Tetragonal KLaTiRuO6 from first principles

This crystal was derived from NaLaSn2O6 (P4/mmm; itself made from SrTiO3 by substitution) by replacing Sn by Ru, then replacing Na by K, then making a 2 + 2 superlattice of Ru and Ti (001) planes.

Structure relaxed by PBEsol in the program VASP. Relaxed separately: the machine-learned potential MACE-MPA-0.

Computing times, on virtual CPUs of a shared server
Method | k-points | One run
PBEsol (VASP) | 8×8×2 | 4.1 min on 16 CPUs
MACE-MPA-0 | n/a | 1 s on 1 CPU
One run is the wall time to compute the 20-atom cell from scratch, at fixed geometry with those k-points, plus any analysis of its bands, orbitals and charges, which differs between methods.

The density of states is a broadened average over interpolated bands, and can be 20% or more from the value at the Fermi level itself. In a related crystal, the spin moment per atom still moved on a denser k-mesh. PBEsol often misses the gap of magnetic compounds like this one. The spins were started parallel, and another order may lie lower.

Property | Method and value
Formation energy (eV/atom) | PBEsol gives −2.502, MACE-MPA-0 gives −2.516
Spin moment per atom (μB) | PBEsol gives 0.16
Volume per atom (Å³) | PBEsol gives 11.86, MACE-MPA-0 gives 12.48
Bulk modulus (GPa) | MACE-MPA-0 gives 172
Density of states within 0.4 eV of E_F (states/eV per atom) | PBEsol gives 0.32

It has no band gap in PBEsol, and the states at the Fermi level are mainly Ru d and O p.

At 0 K, MACE-MPA-0 finds it unstable, with imaginary vibration at the zone centre (down to 86i cm⁻¹).

The crystal is tetragonal, P4/mmm (No. 123), with a = 3.898 Å, c = 15.615 Å. Its sites are O 4i (0, 1/2, 0.1140), 4i (0, 1/2, 0.3864), 2h (1/2, 1/2, 0.2481), 1c (1/2, 1/2, 0), 1d (1/2, 1/2, 1/2); K 2g (0, 0, 0.2485); Ti 2h (1/2, 1/2, 0.1271); Ru 2h (1/2, 1/2, 0.3718); La 1a (0, 0, 0), 1b (0, 0, 1/2).